Relaxed structures: CuI

The crystal structure of CuI was changed from R3m to P3m1, P4/nmm or zinc blende. The composition was held, and the atoms and the lattice relaxed within each structure's symmetry.

CuI (R3m), relaxed in PBE+D3(BJ) (Quantum ESPRESSO):
{"group": "R3m", "cell": {"a": 4.208, "c": 41.489}, "sites": [["Cu", "3a", 0, 0, 0.2703], ["Cu", "3a", 0, 0, 0.4374], ["Cu", "3a", 0, 0, 0.6871], ["Cu", "3a", 0, 0, 0.854], ["I", "3a", 0, 0, 0.2083], ["I", "3a", 0, 0, 0.3751], ["I", "3a", 0, 0, 0.6249], ["I", "3a", 0, 0, 0.7918]]}

CuI (P3m1), relaxed in PBE+D3(BJ) (Quantum ESPRESSO):
{"group": "P3m1", "cell": {"a": 4.071, "c": 21.186}, "sites": [["Cu", "1a", 0, 0, 0.1143], ["Cu", "1a", 0, 0, 0.4489], ["Cu", "1a", 0, 0, 0.7815], ["Cu", "1b", "1/3", "2/3", 0.051], ["Cu", "1b", "1/3", "2/3", 0.3858], ["Cu", "1c", "2/3", "1/3", 0.7182], ["I", "1a", 0, 0, 0.3265], ["I", "1a", 0, 0, 0.6592], ["I", "1a", 0, 0, 0.9921], ["I", "1b", "1/3", "2/3", 0.1736], ["I", "1b", "1/3", "2/3", 0.5081], ["I", "1c", "2/3", "1/3", 0.8407]]}

CuI (P4/nmm), relaxed in PBE+D3(BJ) (Quantum ESPRESSO):
{"group": "P4/nmm", "origin": 2, "cell": {"a": 4.011, "c": 6.184}, "sites": [["Cu", "2a", 0.25, 0.75, 0], ["I", "2c", 0.25, 0.25, 0.7213]]}

CuI (F-43m), relaxed in PBE+D3(BJ) (Quantum ESPRESSO):
{"group": "F-43m", "cell": {"a": 5.966}, "sites": [["Cu", "4c", 0.25, 0.25, 0.25], ["I", "4a", 0, 0, 0]]}
